Relaxed structures: V4Mo3Co

In V4Mo3Co, every Co atom was replaced by Ni, Cu, Ru or Rh. Each began in the structure of V4Mo3Co, and the atoms and the lattice relaxed within its symmetry.

V4Mo3Co (P4/mmm), spin-polarized, relaxed in LDA (GPAW) (doubtful):
{"group": "P4/mmm", "cell": {"a": 2.989, "c": 11.74}, "sites": [["Co", "1d", 0.5, 0.5, 0.5], ["Mo", "1c", 0.5, 0.5, 0], ["Mo", "2h", 0.5, 0.5, 0.2584], ["V", "2g", 0, 0, 0.1299], ["V", "2g", 0, 0, 0.3836]]}

V4Mo3Ni (P4/mmm), spin-polarized, relaxed in PBEsol (VASP):
{"group": "P4/mmm", "cell": {"a": 3.035, "c": 11.747}, "sites": [["Mo", "1c", 0.5, 0.5, 0], ["Mo", "2h", 0.5, 0.5, 0.2594], ["Ni", "1d", 0.5, 0.5, 0.5], ["V", "2g", 0, 0, 0.1298], ["V", "2g", 0, 0, 0.3819]]}

V4Mo3Cu (P4/mmm), relaxed in PBEsol (VASP):
{"group": "P4/mmm", "cell": {"a": 3.057, "c": 11.702}, "sites": [["Cu", "1d", 0.5, 0.5, 0.5], ["Mo", "1c", 0.5, 0.5, 0], ["Mo", "2h", 0.5, 0.5, 0.2593], ["V", "2g", 0, 0, 0.1293], ["V", "2g", 0, 0, 0.3798]]}

V4Mo3Ru (P4/mmm), relaxed in PBEsol (VASP):
{"group": "P4/mmm", "cell": {"a": 3.019, "c": 12.125}, "sites": [["Mo", "1c", 0.5, 0.5, 0], ["Mo", "2h", 0.5, 0.5, 0.2521], ["Ru", "1d", 0.5, 0.5, 0.5], ["V", "2g", 0, 0, 0.1269], ["V", "2g", 0, 0, 0.3758]]}

V4Mo3Rh (P4/mmm), relaxed in PBEsol (VASP):
{"group": "P4/mmm", "cell": {"a": 3.03, "c": 12.099}, "sites": [["Mo", "1c", 0.5, 0.5, 0], ["Mo", "2h", 0.5, 0.5, 0.2525], ["Rh", "1d", 0.5, 0.5, 0.5], ["V", "2g", 0, 0, 0.1262], ["V", "2g", 0, 0, 0.3718]]}

V4Mo3Rh (P4/mmm), relaxed in LDA (GPAW):
{"group": "P4/mmm", "cell": {"a": 3.006, "c": 12.002}, "sites": [["Mo", "1c", 0.5, 0.5, 0], ["Mo", "2h", 0.5, 0.5, 0.2522], ["Rh", "1d", 0.5, 0.5, 0.5], ["V", "2g", 0, 0, 0.1261], ["V", "2g", 0, 0, 0.3715]]}
